Computed properties of Y3Sc3SiSe3S2 (P1)

Y3Sc3SiSe3S2 was derived from Y6SiSe3S2 (C2/m) by replacing 50% of the Y by Sc in an ordered pattern.

The geometry is from r2SCAN (VASP, 450 eV cutoff). Values from PBEsol (GPAW) and the machine-learned potential PET-MAD-S 1.6 follow a separate relaxation.

Computing times, on virtual CPUs of a shared Intel Xeon server
Method | k-points | One run
r2SCAN (VASP) | 6×6×5 | not given
r2SCAN (GPAW) | 6×6×5 | 28 min on 8 CPUs
PBEsol (GPAW) | 6×6×5 | 18 min on 8 CPUs
PET-MAD-S 1.6 | n/a | under 1 s on 1 CPU
One run is the wall time to compute the 12-atom cell from scratch, at fixed geometry with those k-points, plus any analysis of its bands, orbitals and charges, which differs between methods.

The formation energy's elemental references include the S8 molecule. The density of states is a broadened average over interpolated bands, and can be 20% or more from the value at the Fermi level itself.

Triclinic, P1 (No. 1), with a = 6.775 Å, b = 6.776 Å, c = 6.892 Å, α = 99.5°, β = 99.7°, γ = 119.9°
Si (0.998, 0.992, 0.995)
S (0.665, 0.324, 0.995), (0.332, 0.678, 0.995)
Se (0.511, 0.501, 0.505), (0.815, 0.169, 0.503), (0.179, 0.835, 0.506)
Y (0.251, 0.255, 0.764), (0.746, 0.745, 0.233), (0.080, 0.406, 0.233)
Sc (0.924, 0.596, 0.775), (0.601, 0.924, 0.776), (0.398, 0.075, 0.220)

Method | Formation energy (eV/atom) | Volume per atom (Å³) | Bulk modulus (GPa) | Density of states within 0.4 eV of E_F (states/eV per atom)
r2SCAN | −1.884 | 21.54 | n/a | 0.42
PBEsol | −1.748 | 20.65 | n/a | 0.42
PET-MAD-S 1.6 | −1.886 | 21.46 | 78 | n/a

It has no band gap in r2SCAN, and the states at the Fermi level are mainly Sc d and Y d.

At 0 K, PET-MAD-S 1.6 finds no imaginary vibration at the zone centre.